Relaxed structures: TlGa3Al2P6

In TlGa3Al2P6, every P atom was replaced by N, As or Sb. Each began in the structure of TlGa3Al2P6, and the atoms and the lattice relaxed within its symmetry.

TlGa3Al2P6 (P3m1), relaxed in HISS (our DFT code):
{"group": "P3m1", "cell": {"a": 3.892, "c": 19.298}, "sites": [["Al", "1a", 0, 0, 0.8293], ["Al", "1c", "2/3", "1/3", 0.992], ["Ga", "1a", 0, 0, 0.504], ["Ga", "1c", "2/3", "1/3", 0.3414], ["Ga", "1c", "2/3", "1/3", 0.6666], ["P", "1a", 0, 0, 0.3017], ["P", "1a", 0, 0, 0.6265], ["P", "1a", 0, 0, 0.9521], ["P", "1c", "2/3", "1/3", 0.1139], ["P", "1c", "2/3", "1/3", 0.464], ["P", "1c", "2/3", "1/3", 0.7891], ["Tl", "1a", 0, 0, 0.1694]]}

TlGa3Al2P6 (P3m1), relaxed in HSE06 (VASP):
{"group": "P3m1", "cell": {"a": 3.911, "c": 19.38}, "sites": [["Al", "1a", 0, 0, 0.8294], ["Al", "1c", "2/3", "1/3", 0.9915], ["Ga", "1a", 0, 0, 0.5043], ["Ga", "1c", "2/3", "1/3", 0.3415], ["Ga", "1c", "2/3", "1/3", 0.667], ["P", "1a", 0, 0, 0.3018], ["P", "1a", 0, 0, 0.6268], ["P", "1a", 0, 0, 0.9519], ["P", "1c", "2/3", "1/3", 0.113], ["P", "1c", "2/3", "1/3", 0.4642], ["P", "1c", "2/3", "1/3", 0.7896], ["Tl", "1a", 0, 0, 0.169]]}

TlGa3Al2N6 (P3m1), relaxed in PBEsol (our DFT code):
{"group": "P3m1", "cell": {"a": 3.219, "c": 15.95}, "sites": [["Al", "1a", 0, 0, 0.8284], ["Al", "1c", "2/3", "1/3", 0.9827], ["Ga", "1a", 0, 0, 0.5083], ["Ga", "1c", "2/3", "1/3", 0.3463], ["Ga", "1c", "2/3", "1/3", 0.6703], ["N", "1a", 0, 0, 0.3082], ["N", "1a", 0, 0, 0.6305], ["N", "1a", 0, 0, 0.9467], ["N", "1c", "2/3", "1/3", 0.0997], ["N", "1c", "2/3", "1/3", 0.4688], ["N", "1c", "2/3", "1/3", 0.7927], ["Tl", "1a", 0, 0, 0.1673]]}

TlGa3Al2N6 (P3m1), relaxed in HISS (our DFT code):
{"group": "P3m1", "cell": {"a": 3.199, "c": 15.783}, "sites": [["Al", "1a", 0, 0, 0.829], ["Al", "1c", "2/3", "1/3", 0.9837], ["Ga", "1a", 0, 0, 0.5079], ["Ga", "1c", "2/3", "1/3", 0.3456], ["Ga", "1c", "2/3", "1/3", 0.6702], ["N", "1a", 0, 0, 0.3068], ["N", "1a", 0, 0, 0.6304], ["N", "1a", 0, 0, 0.9475], ["N", "1c", "2/3", "1/3", 0.1012], ["N", "1c", "2/3", "1/3", 0.4683], ["N", "1c", "2/3", "1/3", 0.7929], ["Tl", "1a", 0, 0, 0.1664]]}

TlGa3Al2N6 (P3m1), relaxed in HSE06 (VASP):
{"group": "P3m1", "cell": {"a": 3.217, "c": 15.895}, "sites": [["Al", "1a", 0, 0, 0.829], ["Al", "1c", "2/3", "1/3", 0.9832], ["Ga", "1a", 0, 0, 0.5082], ["Ga", "1c", "2/3", "1/3", 0.3458], ["Ga", "1c", "2/3", "1/3", 0.6705], ["N", "1a", 0, 0, 0.3072], ["N", "1a", 0, 0, 0.6306], ["N", "1a", 0, 0, 0.9472], ["N", "1c", "2/3", "1/3", 0.1003], ["N", "1c", "2/3", "1/3", 0.4685], ["N", "1c", "2/3", "1/3", 0.7932], ["Tl", "1a", 0, 0, 0.1663]]}

TlGa3Al2As6 (P3m1), relaxed in PBEsol (our DFT code):
{"group": "P3m1", "cell": {"a": 4.052, "c": 20.145}, "sites": [["Al", "1a", 0, 0, 0.8289], ["Al", "1c", "2/3", "1/3", 0.9912], ["As", "1a", 0, 0, 0.3022], ["As", "1a", 0, 0, 0.6268], ["As", "1a", 0, 0, 0.9515], ["As", "1c", "2/3", "1/3", 0.1129], ["As", "1c", "2/3", "1/3", 0.4643], ["As", "1c", "2/3", "1/3", 0.7892], ["Ga", "1a", 0, 0, 0.5045], ["Ga", "1c", "2/3", "1/3", 0.3418], ["Ga", "1c", "2/3", "1/3", 0.6669], ["Tl", "1a", 0, 0, 0.1699]]}

TlGa3Al2As6 (P3m1), relaxed in HISS (our DFT code):
{"group": "P3m1", "cell": {"a": 4.039, "c": 20.031}, "sites": [["Al", "1a", 0, 0, 0.8294], ["Al", "1c", "2/3", "1/3", 0.9921], ["As", "1a", 0, 0, 0.3013], ["As", "1a", 0, 0, 0.6266], ["As", "1a", 0, 0, 0.9523], ["As", "1c", "2/3", "1/3", 0.1141], ["As", "1c", "2/3", "1/3", 0.4638], ["As", "1c", "2/3", "1/3", 0.7894], ["Ga", "1a", 0, 0, 0.504], ["Ga", "1c", "2/3", "1/3", 0.3411], ["Ga", "1c", "2/3", "1/3", 0.6668], ["Tl", "1a", 0, 0, 0.1691]]}

TlGa3Al2As6 (P3m1), relaxed in HSE06 (VASP):
{"group": "P3m1", "cell": {"a": 4.063, "c": 20.138}, "sites": [["Al", "1a", 0, 0, 0.8296], ["Al", "1c", "2/3", "1/3", 0.9916], ["As", "1a", 0, 0, 0.3013], ["As", "1a", 0, 0, 0.6269], ["As", "1a", 0, 0, 0.9521], ["As", "1c", "2/3", "1/3", 0.1132], ["As", "1c", "2/3", "1/3", 0.464], ["As", "1c", "2/3", "1/3", 0.7899], ["Ga", "1a", 0, 0, 0.5042], ["Ga", "1c", "2/3", "1/3", 0.3411], ["Ga", "1c", "2/3", "1/3", 0.6672], ["Tl", "1a", 0, 0, 0.1687]]}

TlGa3Al2Sb6 (P3m1), relaxed in PBEsol (our DFT code):
{"group": "P3m1", "cell": {"a": 4.377, "c": 21.713}, "sites": [["Al", "1a", 0, 0, 0.8286], ["Al", "1c", "2/3", "1/3", 0.9927], ["Ga", "1a", 0, 0, 0.5032], ["Ga", "1c", "2/3", "1/3", 0.3413], ["Ga", "1c", "2/3", "1/3", 0.6655], ["Sb", "1a", 0, 0, 0.302], ["Sb", "1a", 0, 0, 0.6259], ["Sb", "1a", 0, 0, 0.9522], ["Sb", "1c", "2/3", "1/3", 0.1155], ["Sb", "1c", "2/3", "1/3", 0.4639], ["Sb", "1c", "2/3", "1/3", 0.7882], ["Tl", "1a", 0, 0, 0.171]]}

TlGa3Al2Sb6 (P3m1), relaxed in HISS (our DFT code):
{"group": "P3m1", "cell": {"a": 4.363, "c": 21.638}, "sites": [["Al", "1a", 0, 0, 0.8297], ["Al", "1c", "2/3", "1/3", 0.9939], ["Ga", "1a", 0, 0, 0.5032], ["Ga", "1c", "2/3", "1/3", 0.34], ["Ga", "1c", "2/3", "1/3", 0.6662], ["Sb", "1a", 0, 0, 0.3002], ["Sb", "1a", 0, 0, 0.6259], ["Sb", "1a", 0, 0, 0.9532], ["Sb", "1c", "2/3", "1/3", 0.1167], ["Sb", "1c", "2/3", "1/3", 0.4629], ["Sb", "1c", "2/3", "1/3", 0.7888], ["Tl", "1a", 0, 0, 0.1694]]}

TlGa3Al2Sb6 (P3m1), relaxed in HSE06 (VASP):
{"group": "P3m1", "cell": {"a": 4.391, "c": 21.762}, "sites": [["Al", "1a", 0, 0, 0.8299], ["Al", "1c", "2/3", "1/3", 0.9936], ["Ga", "1a", 0, 0, 0.5033], ["Ga", "1c", "2/3", "1/3", 0.34], ["Ga", "1c", "2/3", "1/3", 0.6666], ["Sb", "1a", 0, 0, 0.3001], ["Sb", "1a", 0, 0, 0.6262], ["Sb", "1a", 0, 0, 0.9531], ["Sb", "1c", "2/3", "1/3", 0.116], ["Sb", "1c", "2/3", "1/3", 0.463], ["Sb", "1c", "2/3", "1/3", 0.7893], ["Tl", "1a", 0, 0, 0.1689]]}

TlGa3Al2As6 (P3m1), held on the lattice of TlGa3Al2P6, relaxed in r2SCAN (our DFT code):
{"group": "P3m1", "cell": {"a": 3.91, "c": 19.429}, "sites": [["Al", "1a", 0, 0, 0.8289], ["Al", "1c", "2/3", "1/3", 0.9907], ["As", "1a", 0, 0, 0.3028], ["As", "1a", 0, 0, 0.6267], ["As", "1a", 0, 0, 0.9513], ["As", "1c", "2/3", "1/3", 0.1119], ["As", "1c", "2/3", "1/3", 0.4644], ["As", "1c", "2/3", "1/3", 0.7891], ["Ga", "1a", 0, 0, 0.5044], ["Ga", "1c", "2/3", "1/3", 0.342], ["Ga", "1c", "2/3", "1/3", 0.6669], ["Tl", "1a", 0, 0, 0.171]]}

TlGa3Al2As6 (P3m1), held on the lattice of TlGa3Al2P6, relaxed in PBEsol (our DFT code):
{"group": "P3m1", "cell": {"a": 3.9, "c": 19.363}, "sites": [["Al", "1a", 0, 0, 0.8287], ["Al", "1c", "2/3", "1/3", 0.9907], ["As", "1a", 0, 0, 0.3028], ["As", "1a", 0, 0, 0.6267], ["As", "1a", 0, 0, 0.9514], ["As", "1c", "2/3", "1/3", 0.1122], ["As", "1c", "2/3", "1/3", 0.4645], ["As", "1c", "2/3", "1/3", 0.789], ["Ga", "1a", 0, 0, 0.5043], ["Ga", "1c", "2/3", "1/3", 0.3419], ["Ga", "1c", "2/3", "1/3", 0.6667], ["Tl", "1a", 0, 0, 0.1712]]}

TlGa3Al2As6 (P3m1), held on the lattice of TlGa3Al2P6, relaxed in HISS (our DFT code):
{"group": "P3m1", "cell": {"a": 3.892, "c": 19.299}, "sites": [["Al", "1a", 0, 0, 0.8291], ["Al", "1c", "2/3", "1/3", 0.9914], ["As", "1a", 0, 0, 0.302], ["As", "1a", 0, 0, 0.6266], ["As", "1a", 0, 0, 0.9519], ["As", "1c", "2/3", "1/3", 0.1131], ["As", "1c", "2/3", "1/3", 0.4641], ["As", "1c", "2/3", "1/3", 0.7892], ["Ga", "1a", 0, 0, 0.504], ["Ga", "1c", "2/3", "1/3", 0.3413], ["Ga", "1c", "2/3", "1/3", 0.6666], ["Tl", "1a", 0, 0, 0.1706]]}

TlGa3Al2As6 (P3m1), held on the lattice of TlGa3Al2P6, relaxed in HSE06 (VASP):
{"group": "P3m1", "cell": {"a": 3.911, "c": 19.38}, "sites": [["Al", "1a", 0, 0, 0.8292], ["Al", "1c", "2/3", "1/3", 0.9909], ["As", "1a", 0, 0, 0.3021], ["As", "1a", 0, 0, 0.6269], ["As", "1a", 0, 0, 0.9518], ["As", "1c", "2/3", "1/3", 0.1124], ["As", "1c", "2/3", "1/3", 0.4642], ["As", "1c", "2/3", "1/3", 0.7896], ["Ga", "1a", 0, 0, 0.5042], ["Ga", "1c", "2/3", "1/3", 0.3414], ["Ga", "1c", "2/3", "1/3", 0.6669], ["Tl", "1a", 0, 0, 0.1703]]}
